Pd3NiSi2 (Fmmm)

This crystal was built from Ir3NiSi2 (P-4m2) by rearranging the Ni and Ir atoms into a pattern of space group Fmmm, then replacing Ir by Pd.

How was it computed?
The geometry is from PBEsol (VASP, 450 eV cutoff) under symmetry constraints. Values from the machine-learned potential PET-OMat-S follow a separate relaxation.

Computing times, on virtual CPUs of a shared Intel Xeon server
Method | k-points | One run
PBEsol (VASP) | 6×6×6 | 2.1 min on 2 CPUs
r2SCAN (VASP) | 6×6×6 | 92 s on 16 CPUs
TASK (VASP) | 6×6×6 | 7.3 min on 2 CPUs
PET-OMat-S | n/a | under 1 s on 1 CPU
One run is the wall time to compute the 12-atom cell from scratch, at fixed geometry with those k-points, plus any analysis of its bands, orbitals and charges, which differs between methods.

The properties listed below are for a state with no moment on Ni. The density of states is a broadened average over interpolated bands, and can be 20% or more from the value at the Fermi level itself.

Where are the atoms?
The crystal is orthorhombic (Fmmm). Its primitive cell in extended XYZ format, in Å:
12
Lattice="-3.8745 3.8595 0 -3.8745 -3.8595 0 3.8745 0 5.7672" pbc="T T T"
Si -3.875 -2.103 1.42
Si -3.875 2.103 1.42
Si 1.937 0 4.304
Si -1.937 0 4.304
Ni -3.875 0 5.662
Ni 0 0 2.945
Pd -3.875 0 0.015
Pd -1.937 1.93 5.749
Pd -1.937 -1.93 5.749
Pd -1.937 -1.93 2.858
Pd -1.937 1.93 2.858
Pd -3.875 0 2.825

What does the calculation predict?
Formation energy (eV/atom): PBEsol gives −0.583, PET-OMat-S gives −0.548
Volume per atom (Å³): PBEsol gives 14.37, PET-OMat-S gives 14.90
Bulk modulus (GPa): PET-OMat-S gives 157
Density of states within 0.4 eV of E_F (states/eV per atom): PBEsol gives 0.42

It has no band gap in PBEsol, and the states at the Fermi level are mainly Pd d and Ni d.

What is known of its stability?
At 0 K, PET-OMat-S finds no imaginary vibration at the zone centre.